Computed properties of Ni8Sn (I4/mmm)

This crystal was built from Pt8Sn (I4/mmm) by replacing Pt by Ni.

How was it computed?
Structure relaxed by r2SCAN in our DFT code. Also run on that structure: PBEsol+SOC (VASP). Relaxed separately: the hybrid HSE03 (our DFT code) and PBEsol (our DFT code).

Computing times, on virtual CPUs of a shared AMD EPYC server
Method | k-points | One run
r2SCAN (our DFT code) | 9×9×9 | 2.5 min on 1 CPU
PBEsol (our DFT code) | 9×9×9 | 90 s on 1 CPU
PBEsol+SOC (VASP) | 9×9×9 | not given
r2SCAN+rVV10 (our DFT code) | 9×9×9 | 49 s on 2 CPUs
HSE03 (our DFT code) | 9×9×9 | 63 s on 16 CPUs
PBEsol+DMFT (w2dynamics) | 10×10×10 | not given
One run is the wall time to compute the 9-atom cell from scratch, at fixed geometry with those k-points, plus any analysis of its bands, orbitals and charges, which differs between methods. DMFT's k-points and times are for primitive cells, which can have fewer atoms, and one run covers its bands and all the iterations of its loop.

r2SCAN tends to overstate a metal's moments. HSE03 tends to make a metal's bands too wide and its moments too large, so a GGA is often nearer to measurement. HSE03 is the screened hybrid HSE with about the range that was first printed for it, which is shorter than HSE06's. The density of states is a broadened average over interpolated bands, and can be 20% or more from the value at the Fermi level itself. Bulk Ni8Sn was computed with parallel spins. At its relaxed geometry under PBEsol, one antiparallel start ends within 15 meV per magnetic atom, so the true order is left open. That test may not hold for r2SCAN, which finds much larger moments.

Where are the atoms?
{"space_group": "I4/mmm (No. 139)", "abc_angstrom": [7.572, 7.572, 3.592], "angles": [90, 90, 90], "sites": [["Sn", "2a", 0, 0, 0], ["Ni", "8h", 0.3264, 0.3264, 0], ["Ni", "8i", 0, 0.341, 0]]}

What does the calculation predict?
Property | Method and value
Formation energy (eV/atom) | r2SCAN gives −0.005, PBEsol gives −0.060
Spin moment per atom (μB) | r2SCAN gives 0.46, HSE03 gives 0.59, PBEsol gives 0.26, PBEsol+SOC gives 0.26
Volume per atom (Å³) | r2SCAN gives 11.44, PBEsol gives 11.27
Bulk modulus (GPa) | PBEsol gives 210
Density of states at E_F (states/eV per atom) | r2SCAN gives 1.10, HSE03 gives 0.37, PBEsol gives 1.44, PBEsol+SOC gives 1.47
Shear modulus (GPa) | PBEsol gives 84
Debye temperature from elasticity (K) | PBEsol gives 438

It has no band gap in r2SCAN, and the states at the Fermi level are mainly Ni d. It has none in HSE03 either. Dynamical mean-field theory (PBEsol+DMFT in w2dynamics; U = 8.5 eV and J = 0.93 eV on Ni d) describes the paramagnet at 600 K. Such results depend on U and J. The paramagnet is a Fermi liquid. It has a mass enhancement of 2.0 and no large unscreened d moment.

What is known of its stability?
At 0 K, r2SCAN finds no imaginary vibration at the zone centre.